Magnetic moments of Cr5B2P (I4/mcm)

The starting structure is Materials Project mp-1189261.

VASP relaxed the atoms and the lattice in PBE, with PBE PAW potentials (B, P, Cr_pv), a 520 eV cutoff, Gaussian smearing of 0.1 eV and 7×7×7 k-points along the computed cell's own vectors. The spins are collinear and spin–orbit coupling is left out, so no moment has an orbital part. An atom's moment is the part within a sphere round it, so the atoms' moments needn't add up to the cell's.

Computing times, on virtual CPUs of a shared Intel Xeon server
Method | k-points | Work | Runs | Total CPU time
PBE (VASP) | 7×7×7 | 1 cell of 16 atoms, relaxed | 4 | 3.4 h
A total includes any relaxation, mostly from another method's geometry, and further runs for band edges, spin states, other properties or references, whose cells and meshes can differ.

The PBE formation energy is against the pure elements, each relaxed by the same method, and has no fitted corrections. In a test on known compounds, such values lay typically 0.05 eV per atom from measured enthalpies, and over 0.18 in one case of ten. It doesn't show whether the crystal is stable against other compounds.

The crystal is tetragonal, I4/mcm (No. 140), with a = 5.541 Å, c = 10.303 Å. These and the sites are of the conventional cell, and the computed one has 16 atoms.

Element | Site | Position | Spin moment in PBE (μB)
B | 8h | 0.1181, 0.3819, 0 | 0.00
P | 4a | 0, 0, 1/4 | 0.00
Cr | 4c | 0, 0, 0 | 0.00
Cr | 16l | 0.3309, 0.1691, 0.1387 | 0.00

Net spin moment of the 16-atom cell: PBE gives 0.00 μB
Formation energy: PBE gives −0.480 eV/atom
Volume: PBE gives 9.89 Å³ per atom

In PBE the state given has no atom with a moment of 0.1 μB or more, and no gap or one of under 0.1 eV. Its spins started with sizes of 3 μB on Cr. The crystal was first relaxed from a start with parallel spins, and two other patterns of signs were then tried at that geometry. Both ended with much the same moments as the first. An order that wasn't tried may lie lower. The relaxation kept the symmetry of the atoms and their starting spins. Any distortions of under 0.02 Å were then averaged out.